Relaxed structures: Ca6InO8

One point defect at a time was put into Ca6InO8: O vacancy (5-fold site); In-on-Ca antisite. The perfect cell has 30 atoms. Its lattice was held, and the atoms relaxed.

A neutral O vacancy (5-fold site) in Ca6InO8 (Fm-3m), 30-atom cell, relaxed in r2SCAN:
{"group": "Amm2", "cell": {"a": 9.538, "b": 9.538, "c": 9.538}, "sites": [["Ca", "4c", 0.2281, 0, 0.7486], ["Ca", "4c", 0.243, 0, 0.2496], ["Ca", "4d", 0, 0.2458, 0.2526], ["Ca", "4e", 0.5, 0.2302, 0.2428], ["Ca", "8f", 0.2489, 0.248, 0.0006], ["In", "2a", 0, 0, 0.0027], ["In", "2b", 0.5, 0, 0.4837], ["O", "2a", 0, 0, 0.2339], ["O", "2a", 0, 0, 0.7691], ["O", "2b", 0.5, 0, 0.261], ["O", "4c", 0.2326, 0, 0.9989], ["O", "4c", 0.2789, 0, 0.5091], ["O", "4d", 0, 0.229, 0.0018], ["O", "4e", 0.5, 0.2249, 0.5029], ["O", "8f", 0.2544, 0.2484, 0.7513]]}

A neutral O vacancy (5-fold site) in Ca6InO8 (Fm-3m), 30-atom cell, relaxed in PBEsol:
{"group": "Amm2", "cell": {"a": 9.488, "b": 9.488, "c": 9.488}, "sites": [["Ca", "4c", 0.2282, 0, 0.7488], ["Ca", "4c", 0.2429, 0, 0.2497], ["Ca", "4d", 0, 0.2457, 0.2525], ["Ca", "4e", 0.5, 0.2303, 0.2431], ["Ca", "8f", 0.2489, 0.2479, 0.0006], ["In", "2a", 0, 0, 0.0027], ["In", "2b", 0.5, 0, 0.484], ["O", "2a", 0, 0, 0.2354], ["O", "2a", 0, 0, 0.7674], ["O", "2b", 0.5, 0, 0.2598], ["O", "4c", 0.2341, 0, 0.9989], ["O", "4c", 0.2777, 0, 0.5091], ["O", "4d", 0, 0.2302, 0.0017], ["O", "4e", 0.5, 0.2263, 0.503], ["O", "8f", 0.2542, 0.2485, 0.7514]]}

A neutral In-on-Ca antisite in Ca6InO8 (Fm-3m), 30-atom cell, relaxed in r2SCAN:
{"group": "C2/m", "cell": {"a": 9.538, "b": 9.538, "c": 9.538, "beta": 90.0}, "sites": [["Ca", "2b", 0, 0.5, 0], ["Ca", "2c", 0, 0, 0.5], ["Ca", "2d", 0, 0.5, 0.5], ["Ca", "4e", 0.25, 0.25, 0], ["Ca", "4f", 0.25, 0.25, 0.5], ["Ca", "8j", 0.0014, 0.2501, 0.7497], ["In", "2a", 0, 0, 0], ["In", "4i", 0.2485, 0, 0.249], ["O", "4g", 0, 0.2439, 0], ["O", "4h", 0, 0.2487, 0.5], ["O", "4i", 0.0165, 0, 0.2336], ["O", "4i", 0.0227, 0.5, 0.7552], ["O", "4i", 0.2372, 0, 0.0165], ["O", "4i", 0.2472, 0, 0.4769], ["O", "8j", 0.2486, 0.227, 0.2488]]}

A neutral In-on-Ca antisite in Ca6InO8 (Fm-3m), 30-atom cell, relaxed in PBEsol:
{"group": "C2/m", "cell": {"a": 9.488, "b": 9.488, "c": 9.488, "beta": 90.0}, "sites": [["Ca", "2b", 0, 0.5, 0], ["Ca", "2c", 0, 0, 0.5], ["Ca", "2d", 0, 0.5, 0.5], ["Ca", "4e", 0.25, 0.25, 0], ["Ca", "4f", 0.25, 0.25, 0.5], ["Ca", "8j", 0.0012, 0.2503, 0.7497], ["In", "2a", 0, 0, 0], ["In", "4i", 0.2489, 0, 0.2493], ["O", "4g", 0, 0.2456, 0], ["O", "4h", 0, 0.2487, 0.5], ["O", "4i", 0.0157, 0, 0.2345], ["O", "4i", 0.0211, 0.5, 0.7548], ["O", "4i", 0.238, 0, 0.0156], ["O", "4i", 0.2473, 0, 0.4784], ["O", "8j", 0.2488, 0.2283, 0.2489]]}
